YPdInO4 (I4mm)

YPdInO4 was built from LaPdInO4 (I4mm; itself made from La2CuO4 by substitution) by replacing La by Y.

PBE: plane-wave DFT (VASP), gave the structure
MACE-MPA-0: machine-learned potential, relaxed for itself
r2SCAN: meta-GGA DFT (VASP), at the PBE geometry

Computing times, on virtual CPUs of a shared server
Method | k-points | One run
PBE (VASP) | 10×10×10 | 1.7 min on 2 CPUs
r2SCAN (VASP) | 10×10×10 | 4.3 min on 2 CPUs
MACE-MPA-0 | n/a | under 1 s on 1 CPU
One run is the wall time to compute the 7-atom cell from scratch, at fixed geometry with those k-points, plus any analysis of its bands, orbitals and charges, which differs between methods.

A machine-learned potential finds that this structure, once disturbed, distorts and gains at least 140 meV per atom.

The crystal is tetragonal (I4mm). Its primitive cell in extended XYZ format, in Å:
7
Lattice="0 -3.9329 0 -3.9329 0 0 1.9664 -1.9664 -5.8304" pbc="T T T"
O 0 -1.966 -5.713
O -1.966 -3.933 -5.713
O -1.966 -3.933 -2.922
O 0 -1.966 -2.922
Pd 0 -3.933 -0.243
In 0 -3.933 -3.993
Y -1.966 -1.966 -1.815

Y has 4 O at 2.26 Å; In has 8 O at 2.24 to 2.61 Å; Pd has 4 O at 2.00 Å.

Band gap (eV): PBE gives 0.09, r2SCAN gives 0.35
Formation energy (eV/atom): PBE gives −1.753, MACE-MPA-0 gives −1.888
Volume per atom (Å³): PBE gives 12.88, MACE-MPA-0 gives 12.95
Harmonic-mean electron mass (m_e): r2SCAN gives 0.224

At 0 K, MACE-MPA-0 finds it unstable, with imaginary vibration at the zone centre (down to 136i cm⁻¹).